Relaxed structures: NaLiV2O6

Films of NaLiV2O6 with (001) faces were cut to different thicknesses. Each has the bulk's composition, and bare surfaces. The in-plane lattice was held at the bulk's, and all atoms relaxed.

NaLiV2O6 (C2/c), relaxed in PBEsol (Quantum ESPRESSO):
{"group": "C2/c", "cell": {"a": 10.016, "b": 10.061, "c": 5.774, "beta": 111.87}, "sites": [["Li", "4e", 0, 0.2136, 0.75], ["Na", "4e", 0, 0.1032, 0.25], ["O", "8f", 0.1165, 0.2702, 0.0968], ["O", "8f", 0.1345, 0.0928, 0.6841], ["O", "8f", 0.136, 0.4655, 0.4583], ["V", "8f", 0.1869, 0.416, 0.205]]}

The (001) surface of NaLiV2O6 (C2/c), 5.4 Å film, relaxed in PBEsol (Quantum ESPRESSO):
20
Lattice="7.0987 -0.004 0 -0.0272 7.0986 0 0 0 17.9264" pbc="T T F"
O 2.408 5.183 6.344
Na 2.03 0.374 6.7
O 3.692 2.737 6.67
O 5.169 5.184 6.802
O 6.76 0.522 6.977
V 3.593 4.348 7.097
Li 5.28 1.938 7.598
V 5.845 6.482 7.804
O 4.626 0.252 8.502
O 3.266 4.398 8.866
O 6.848 5.749 9.06
O 5.516 2.797 9.424
V 4.269 3.665 10.122
Li 4.861 1.11 10.328
V 6.521 5.799 10.83
O 3.381 2.526 10.949
O 4.945 4.964 11.124
Na 1.012 2.679 11.227
O 6.45 0.312 11.257
O 0.607 4.968 11.583

The (001) surface of NaLiV2O6 (C2/c), 8.0 Å film, relaxed in PBEsol (Quantum ESPRESSO):
30
Lattice="7.0987 -0.004 0 -0.0272 7.0986 0 0 0 20.6069" pbc="T T F"
O 4.82 5.138 6.803
O 1.993 5.163 6.858
O 6.357 0.492 6.997
O 3.275 2.719 6.985
Na 1.836 0.435 7.301
V 3.299 4.34 7.376
Li 4.964 1.88 7.65
V 5.456 6.453 7.808
O 4.199 0.205 8.458
O 6.46 5.772 9.119
O 3.326 4.441 9.185
O 5.567 2.731 9.334
O 1.496 0.454 9.683
V 4.367 3.448 10.224
Li 3.372 0.442 10.303
Na 0.792 3.014 10.303
V 0.343 6.536 10.382
O 3.354 2.319 10.924
O 1.063 5.338 11.273
O 6.472 0.471 11.422
O 5.124 4.432 11.488
O 3.584 6.714 12.149
V 4.44 5.433 12.799
Li 1.912 5.944 12.957
V 6.573 0.499 13.23
Na 3.374 1.978 13.305
O 1.095 0.532 13.621
O 3.304 4.555 13.609
O 5.746 1.801 13.748
O 5.753 6.074 13.803

The (001) surface of NaLiV2O6 (C2/c), 10.7 Å film, relaxed in PBEsol (Quantum ESPRESSO):
40
Lattice="7.0987 -0.004 0 -0.0272 7.0986 0 0 0 23.2873" pbc="T T F"
O 4.875 5.13 6.788
O 2.032 5.086 6.892
O 3.382 2.683 6.965
O 6.442 0.444 7.083
Na 1.842 0.315 7.341
V 3.376 4.296 7.368
Li 5.068 1.867 7.653
V 5.459 6.431 7.839
O 4.175 0.209 8.394
O 3.464 4.387 9.174
O 6.325 5.749 9.237
O 5.781 2.751 9.316
O 1.466 0.278 9.756
Li 3.36 0.276 10.241
Na 1.071 2.82 10.224
V 4.532 3.394 10.192
V 0.326 6.366 10.485
O 3.563 2.165 10.754
O 1.05 5.074 11.204
O 5.1 4.343 11.594
O 6.562 0.232 11.693
O 3.487 6.603 12.083
O 1.001 2.414 12.533
V 4.211 5.311 12.803
Li 1.204 4.303 13.046
V 0.032 1.184 13.095
Na 3.492 1.759 13.064
O 3.098 4.3 13.531
O 5.881 1.823 13.971
O 5.31 5.924 14.05
O 1.1 0.192 14.113
O 0.389 4.37 14.893
V 6.176 5.242 15.449
Li 6.595 2.708 15.635
V 1.188 0.283 15.919
Na 2.722 4.264 15.946
O 5.22 4.13 16.204
O 1.182 1.895 16.322
O 2.504 6.592 16.395
O 6.76 6.543 16.499
